Tetragonal Mn4SnSiO8 from first principles

The starting structure is that of Ni4TiGeO8 (F-43m), with Ni replaced by Mn, Ge replaced by Si, and Ti replaced by Sn.

Method
VASP relaxed the atoms and the lattice in PBE+U, with PBE PAW potentials (O, Si, Mn_pv, Sn_d), a 520 eV cutoff, Gaussian smearing of 0.05 eV, U = 3.9 eV on Mn d and 5×5×5 k-points along the computed cell's own vectors. r2SCAN was run once at that geometry, with no U, from the same starting spins. The spins are collinear and spin–orbit coupling is left out, so no moment has an orbital part. An atom's moment is the part within a sphere round it, so the atoms' moments needn't add up to the cell's. In a test, such moments on V to Ni lay typically 0.2 to 0.4 μB from measured ordered moments. In a test, a search of spin orders like the one below ended with antiparallel spins for three in four known antiferromagnets, and with parallel ones for seven in eight ferromagnets.

Computing times, on virtual CPUs of a shared Intel Xeon server
Method | k-points | Work | Runs | Total CPU time
PBE+U (VASP) | 5×5×5 | 1 cell of 14 atoms, relaxed | 7 | 2.8 h
r2SCAN (VASP) | 5×5×5 | 1 cell of 14 atoms, fixed geometry | 1 | 27 min
A total includes any relaxation, mostly from another method's geometry, and further runs for band edges, spin states, other properties or references, whose cells and meshes can differ.

The relaxed crystal lies within 0.1 Å of the higher symmetry F-43m. In a test of crystals so near a higher symmetry, about one in twenty had stopped over 1 meV per atom short of its minimum. The PBE+U formation energy is against the pure elements, each relaxed by the same method but with no U on Mn. It includes the fitted corrections of Wang et al. (2021) that the Materials Project uses: −0.687 eV for each O and −1.668 eV for each Mn. In a test on known compounds, such values lay typically 0.05 eV per atom from measured enthalpies, and over 0.18 in one case of ten. It doesn't show whether the crystal is stable against other compounds.

Structure
The crystal is tetragonal (I-4m2). Its 14-atom cell in extended XYZ format, in Å:
14
Lattice="0 4.3741 4.3741 4.3476 0 4.3741 4.3476 4.3741 0" pbc="T T T"
O 1.138 3.228 3.228
O 1.138 1.146 1.146
O 3.21 1.146 3.228
O 3.21 3.228 1.146
O 5.548 3.166 3.166
O 5.548 5.582 5.582
O 3.147 5.582 3.166
O 3.147 3.166 5.582
Si 6.521 6.561 6.561
Mn 3.283 5.458 5.458
Mn 3.283 3.29 3.29
Mn 5.412 3.29 5.458
Mn 5.412 5.458 3.29
Sn 0 0 0

Spin moments in μB, in the same order of atoms:
PBE+U: −0.02 −0.02 0.02 0.02 −0.02 −0.02 0.02 0.02 0.00 4.59 4.59 −4.59 −4.59 0.00
r2SCAN: −0.04 −0.04 0.04 0.04 −0.03 −0.03 0.03 0.03 0.00 4.50 4.50 −4.50 −4.50 0.00

Results
Property | Method and value
Net spin moment of the 14-atom cell | PBE+U gives 0.00 μB, r2SCAN gives 0.00 μB
Formation energy | PBE+U gives −2.236 eV/atom
Volume | PBE+U gives 11.88 Å³ per atom

In PBE+U the state given has antiparallel spins that cancel, and a gap at the computed k-points. Its spins started with sizes of 5 μB on Mn. The crystal was first relaxed from a start with parallel spins, and two other patterns of signs were then tried at that geometry. The lower lay 49 meV per atom of Mn below the first state, so it was relaxed in its turn and is the one given. The first had parallel spins, with a net moment of 20.00 μB for this cell. An order that wasn't tried may lie lower. The relaxation kept the symmetry of the atoms and their starting spins. Any distortions of under 0.02 Å were then averaged out. The crystal started in the space group F-43m and ended in I-4m2. That change may belong to this one state at 0 K, and need not be seen in a sample.